Relaxed structures: Y3Cu2Ga9

In Y3Cu2Ga9, one Ga atom in 18 (6-fold site) was replaced by Al or Sn. All runs used one cell of 28 atoms, in which the atoms and the lattice relaxed.

Y3Cu2Ga9 (C2/m), relaxed in r2SCAN+D3(BJ)-ATM:
{"group": "C2/m", "cell": {"a": 12.78, "b": 9.792, "c": 4.149, "beta": 108.91}, "sites": [["Cu", "4h", 0, 0.2803, 0.5], ["Ga", "2b", 0, 0.5, 0], ["Ga", "8j", 0.1307, 0.2778, 0.1305], ["Ga", "8j", 0.162, 0.1286, 0.6617], ["Y", "2a", 0, 0, 0], ["Y", "4i", 0.1811, 0.5, 0.6813]]}

Y3Cu2Ga9 (C2/m), relaxed in HSE06:
{"group": "C2/m", "cell": {"a": 12.925, "b": 9.86, "c": 4.188, "beta": 108.84}, "sites": [["Cu", "4h", 0, 0.2813, 0.5], ["Ga", "2b", 0, 0.5, 0], ["Ga", "8j", 0.1319, 0.278, 0.1319], ["Ga", "8j", 0.1613, 0.1286, 0.6611], ["Y", "2a", 0, 0, 0], ["Y", "4i", 0.1821, 0.5, 0.682]]}

Y3Cu2Ga9 (C2/m), relaxed in HISS:
{"group": "C2/m", "cell": {"a": 12.908, "b": 9.772, "c": 4.175, "beta": 108.82}, "sites": [["Cu", "4h", 0, 0.2813, 0.5], ["Ga", "2b", 0, 0.5, 0], ["Ga", "8j", 0.1325, 0.278, 0.1325], ["Ga", "8j", 0.1614, 0.1291, 0.6611], ["Y", "2a", 0, 0, 0], ["Y", "4i", 0.1827, 0.5, 0.6826]]}

Al substituting for Ga (6-fold site) in Y3Cu2Ga9 (C2/m), 1 in 18, relaxed in r2SCAN (doubtful: the cells may differ in a second way, such as a distortion that only some of them made, so their differences needn't come from the stated change):
28
Lattice="-2.0874 4.9349 -6.0463 2.0877 4.9721 6.0767 8.3184 0.0003 0.011" pbc="T T T"
Ga -0.066 3.695 -4.097
Ga 4.096 6.182 -4.095
Ga 4.22 3.652 -4.031
Ga 0.063 6.224 -4.039
Y 2.085 4.947 -2.145
Y 6.239 4.967 -2.14
Ga -0.004 2.631 -1.713
Ga 4.148 7.261 -1.704
Ga 4.16 2.838 -1.419
Ga 0.001 7.048 -1.411
Cu 1.989 2.734 0.017
Cu 6.336 2.738 0.018
Ga 0 4.612 0.012
Ga 4.16 5.289 0.045
Cu 2.186 7.19 0.018
Cu 6.13 7.169 0.045
Y 0.004 9.895 0.03
Y 4.156 9.903 0.033
Al 4.164 2.857 1.4
Ga 8.322 7.061 1.464
Ga 8.325 2.635 1.758
Ga 4.161 7.286 1.768
Y 2.064 4.98 2.181
Y 6.248 4.97 2.196
Ga 4.098 3.675 4.033
Ga 8.378 3.714 4.146
Ga 4.213 6.206 4.142
Ga 8.269 6.249 4.086

Al substituting for Ga (6-fold site) in Y3Cu2Ga9 (C2/m), 1 in 18, relaxed in PBEsol:
28
Lattice="-2.0658 4.9098 -5.9798 2.066 4.9389 6.0035 8.2639 0.0001 -0.0001" pbc="T T T"
Ga -0.011 3.647 -4.037
Ga 4.144 3.636 -4.028
Ga 0.007 6.16 -4.044
Ga 4.126 6.151 -4.049
Y 2.068 4.917 -2.161
Y 6.199 4.92 -2.158
Ga 0.006 7.108 -1.563
Ga 4.126 7.117 -1.583
Ga -0.001 2.727 -1.548
Ga 4.133 2.741 -1.507
Cu 2.059 2.762 0.016
Cu 6.206 2.759 0.016
Ga 0 4.926 0.008
Ga 4.132 4.988 0.023
Cu 2.077 7.087 0.01
Cu 6.186 7.067 0.021
Y 0.003 9.839 0.025
Y 4.129 9.83 0.022
Al 4.134 2.749 1.512
Ga 8.263 2.728 1.586
Ga 4.129 7.137 1.611
Ga 8.268 7.109 1.573
Y 2.055 4.939 2.181
Y 6.206 4.945 2.187
Ga 4.127 3.679 4.033
Ga 8.268 3.674 4.071
Ga 4.134 6.195 4.073
Ga 8.261 6.196 4.066

Al substituting for Ga (6-fold site) in Y3Cu2Ga9 (C2/m), 1 in 18, relaxed in r2SCAN+D3(BJ)-ATM (doubtful: the cells may differ in a second way, such as a distortion that only some of them made, so their differences needn't come from the stated change):
28
Lattice="-2.0803 4.906 -6.0183 2.0809 4.943 6.0486 8.2934 0.0005 0.01" pbc="T T T"
Ga -0.062 3.672 -4.079
Ga 4.087 6.147 -4.079
Ga 4.205 3.629 -4.015
Ga 0.059 6.189 -4.022
Y 2.079 4.918 -2.144
Y 6.22 4.935 -2.139
Ga -0.003 2.623 -1.698
Ga 4.137 7.211 -1.694
Ga 4.147 2.816 -1.42
Ga 0.001 7.014 -1.415
Cu 1.985 2.73 0.017
Cu 6.315 2.734 0.017
Ga 0 4.614 0.012
Ga 4.147 5.237 0.043
Cu 2.177 7.134 0.018
Cu 6.115 7.114 0.044
Y 0.004 9.837 0.03
Y 4.143 9.844 0.033
Al 4.152 2.835 1.402
Ga 8.298 7.026 1.467
Ga 8.299 2.628 1.742
Ga 4.148 7.236 1.755
Y 2.059 4.948 2.178
Y 6.228 4.94 2.193
Ga 4.089 3.653 4.019
Ga 8.35 3.692 4.127
Ga 4.197 6.172 4.124
Ga 8.247 6.215 4.069

Al substituting for Ga (6-fold site) in Y3Cu2Ga9 (C2/m), 1 in 18, relaxed in HSE06 (doubtful: the cells may differ in a second way, such as a distortion that only some of them made, so their differences needn't come from the stated change):
28
Lattice="-2.0996 4.9375 -6.0839 2.1002 4.9709 6.1113 8.3765 0.0005 0.0079" pbc="T T T"
Ga 4.245 3.643 -4.068
Ga -0.054 3.693 -4.13
Ga 0.055 6.23 -4.077
Ga 4.137 6.181 -4.133
Y 2.1 4.95 -2.185
Y 6.284 4.962 -2.182
Ga 0 2.655 -1.709
Ga 4.184 7.238 -1.711
Ga 4.182 2.829 -1.456
Ga -0.004 7.067 -1.465
Cu 2.011 2.763 0.016
Cu 6.37 2.768 0.018
Ga 0.001 4.687 0.01
Ga 4.189 5.229 0.039
Cu 6.184 7.14 0.036
Cu 2.191 7.16 0.016
Y 0.004 9.894 0.027
Y 4.186 9.905 0.03
Al 4.196 2.84 1.444
Ga 8.386 7.074 1.501
Ga 8.377 2.662 1.754
Ga 4.187 7.263 1.765
Y 2.081 4.976 2.215
Y 6.289 4.974 2.229
Ga 4.136 3.667 4.068
Ga 8.331 6.259 4.115
Ga 8.424 3.717 4.175
Ga 4.231 6.205 4.173

Al substituting for Ga (6-fold site) in Y3Cu2Ga9 (C2/m), 1 in 18, relaxed in HISS (doubtful: the cells may differ in a second way, such as a distortion that only some of them made, so their differences needn't come from the stated change):
28
Lattice="-2.0917 4.897 -6.0726 2.0923 4.9339 6.103 8.3491 0.0005 0.0066" pbc="T T T"
Ga 4.226 3.612 -4.061
Ga -0.048 3.659 -4.118
Ga 4.132 6.136 -4.121
Ga 0.046 6.182 -4.069
Y 2.094 4.91 -2.187
Y 6.264 4.919 -2.183
Ga -0.002 2.641 -1.706
Ga 4.169 7.173 -1.71
Ga 4.17 2.793 -1.461
Ga -0.002 7.021 -1.472
Cu 2.004 2.738 0.013
Cu 6.35 2.741 0.017
Ga 0.001 4.659 0.011
Ga 4.175 5.188 0.041
Cu 2.182 7.106 0.021
Cu 6.165 7.087 0.037
Y 0.004 9.815 0.031
Y 4.172 9.828 0.033
Al 4.182 2.812 1.446
Ga 8.358 7.029 1.51
Ga 8.35 2.65 1.75
Ga 4.174 7.201 1.767
Y 2.073 4.933 2.219
Y 6.268 4.938 2.233
Ga 4.129 3.641 4.066
Ga 8.311 6.211 4.109
Ga 8.39 3.683 4.165
Ga 4.21 6.165 4.162

Sn substituting for Ga (6-fold site) in Y3Cu2Ga9 (C2/m), 1 in 18, relaxed in r2SCAN:
28
Lattice="-2.0831 5.0514 -6.0903 2.0826 5.0558 6.0943 8.2979 -0.0004 0.0115" pbc="T T T"
Ga 4.237 3.716 -4.052
Ga -0.09 3.753 -4.119
Ga 4.167 6.225 -4.123
Ga -0.03 6.257 -4.065
Y 2.086 5.05 -2.14
Y 6.218 5.055 -2.096
Ga -0.009 2.657 -1.779
Ga 4.147 7.48 -1.809
Ga 4.145 2.878 -1.486
Ga -0.006 7.164 -1.422
Y 8.292 0.004 0.012
Cu 1.897 2.717 -0.008
Cu 6.404 2.71 0.01
Ga 0.009 4.596 -0.001
Ga 4.144 5.605 -0.005
Cu 2.186 7.364 0.002
Cu 6.112 7.391 -0.004
Y 4.152 10.081 0.007
Ga 8.294 7.176 1.396
Sn 4.145 2.913 1.463
Ga 8.307 2.692 1.802
Ga 4.16 7.475 1.793
Y 2.049 5.139 2.156
Y 6.243 5.116 2.156
Ga 8.384 3.813 4.14
Ga 4.215 6.315 4.136
Ga 8.235 6.353 4.087
Ga 4.069 3.799 4.165

Sn substituting for Ga (6-fold site) in Y3Cu2Ga9 (C2/m), 1 in 18, relaxed in PBEsol:
28
Lattice="-2.0677 5.0071 -6.031 2.0663 5.0088 6.0331 8.2483 -0.0012 0.0067" pbc="T T T"
Ga -0.086 3.71 -4.098
Ga 4.16 6.156 -4.102
Ga 4.214 3.66 -4.015
Ga -0.05 6.202 -4.046
Y 2.066 5.004 -2.156
Y 6.186 5.005 -2.105
Ga 4.127 7.385 -1.777
Ga -0.003 2.653 -1.744
Ga 4.118 2.895 -1.441
Ga -0.011 7.108 -1.447
Y 8.239 0.01 0.001
Cu 1.896 2.738 -0.005
Cu 6.351 2.725 0.005
Ga 0.014 4.648 -0.009
Ga 4.117 5.451 -0.017
Cu 2.172 7.24 -0.007
Cu 6.077 7.284 -0.013
Y 4.13 9.991 0.002
Ga 8.247 7.105 1.391
Sn 4.122 2.856 1.51
Ga 4.13 7.379 1.742
Ga 8.249 2.705 1.755
Y 6.201 5.063 2.144
Y 2.044 5.084 2.156
Ga 8.172 6.316 4.039
Ga 8.325 3.788 4.106
Ga 4.2 6.274 4.098
Ga 4.048 3.772 4.155

Sn substituting for Ga (6-fold site) in Y3Cu2Ga9 (C2/m), 1 in 18, relaxed in r2SCAN+D3(BJ)-ATM:
28
Lattice="-2.0766 5.0234 -6.0625 2.0758 5.0264 6.0655 8.2721 -0.0007 0.0112" pbc="T T T"
Ga -0.088 3.73 -4.104
Ga 4.157 6.188 -4.108
Ga 4.223 3.689 -4.033
Ga -0.034 6.224 -4.049
Y 2.078 5.021 -2.14
Y 6.199 5.024 -2.095
Ga -0.007 2.647 -1.767
Ga 4.135 7.431 -1.798
Ga 4.131 2.869 -1.475
Ga -0.008 7.126 -1.424
Y 8.266 0.003 0.01
Cu 1.892 2.712 -0.006
Cu 6.383 2.707 0.01
Ga 0.008 4.593 -0.003
Ga 4.131 5.55 -0.008
Cu 2.18 7.31 0
Cu 6.092 7.338 -0.006
Y 4.139 10.025 0.005
Ga 8.269 7.135 1.393
Sn 4.133 2.892 1.466
Ga 8.28 2.683 1.789
Ga 4.146 7.426 1.778
Y 2.044 5.108 2.153
Y 6.222 5.086 2.152
Ga 8.356 3.792 4.122
Ga 4.202 6.281 4.118
Ga 8.209 6.323 4.067
Ga 4.058 3.776 4.15

Sn substituting for Ga (6-fold site) in Y3Cu2Ga9 (C2/m), 1 in 18, relaxed in HSE06:
28
Lattice="-2.1 5.0428 -6.1309 2.0985 5.0344 6.1247 8.3697 -0.0013 0.0093" pbc="T T T"
Ga -0.079 3.739 -4.168
Ga 4.218 6.203 -4.173
Ga 4.267 3.684 -4.084
Ga -0.046 6.254 -4.113
Y 2.098 5.041 -2.195
Y 6.277 5.031 -2.146
Ga -0.002 2.674 -1.789
Ga 4.19 7.43 -1.824
Ga 4.173 2.901 -1.48
Ga -0.017 7.159 -1.482
Cu 1.921 2.749 -0.005
Cu 6.452 2.738 0.012
Ga 0.013 4.665 -0.009
Ga 4.18 5.498 -0.022
Cu 2.208 7.29 -0.009
Cu 6.164 7.333 -0.021
Y 4.189 10.058 -0.008
Ga 8.371 7.156 1.424
Sn 4.186 2.877 1.522
Ga 8.371 2.715 1.8
Ga 4.191 7.419 1.784
Y 2.071 5.111 2.191
Y 6.291 5.098 2.182
Ga 8.301 6.36 4.105
Ga 4.112 3.771 4.209
Ga 8.441 3.807 4.172
Ga 4.251 6.301 4.165
Y 10.461 5.034 6.13

Sn substituting for Ga (6-fold site) in Y3Cu2Ga9 (C2/m), 1 in 18, relaxed in HISS:
28
Lattice="-2.0989 4.9951 -6.1283 2.0972 4.9833 6.1194 8.3553 -0.0015 0.0126" pbc="T T T"
Ga -0.074 3.698 -4.159
Ga 4.212 6.152 -4.165
Ga 4.25 3.647 -4.082
Ga -0.049 6.199 -4.108
Y 2.096 4.993 -2.197
Y 6.265 4.978 -2.148
Ga -0.002 2.653 -1.788
Ga 4.182 7.356 -1.828
Ga 4.164 2.859 -1.487
Ga -0.018 7.098 -1.487
Cu 1.916 2.718 -0.005
Cu 6.446 2.711 0.018
Ga 0.009 4.617 -0.007
Ga 4.173 5.457 -0.024
Cu 2.205 7.224 -0.008
Cu 6.152 7.262 -0.021
Y 4.18 9.963 -0.011
Y 8.347 9.967 0
Ga 8.357 7.095 1.433
Sn 4.18 2.846 1.514
Ga 8.36 2.686 1.803
Ga 4.185 7.342 1.789
Y 2.066 5.061 2.192
Y 6.281 5.052 2.19
Ga 8.296 6.299 4.105
Ga 4.113 3.724 4.197
Ga 8.422 3.76 4.165
Ga 4.235 6.24 4.16
